Relaxed structures: Bi4Se3

In Bi4Se3, every Bi atom was replaced by Al or In. Each began in the structure of Bi4Se3, and the atoms and the lattice relaxed within its symmetry.

Bi4Se3 (R-3m), relaxed in rev-vdW-DF2 (VASP):
{"group": "R-3m", "cell": {"a": 4.302, "c": 40.202}, "sites": [["Bi", "6c", 0, 0, 0.1449], ["Bi", "6c", 0, 0, 0.2874], ["Se", "3a", 0, 0, 0], ["Se", "6c", 0, 0, 0.4173]]}

In4Se3 (R-3m), held on the lattice of Bi4Se3, relaxed in rev-vdW-DF2 (VASP):
{"group": "R-3m", "cell": {"a": 4.306, "c": 40.091}, "sites": [["In", "6c", 0, 0, 0.1357], ["In", "6c", 0, 0, 0.2895], ["Se", "3a", 0, 0, 0], ["Se", "6c", 0, 0, 0.4315]]}
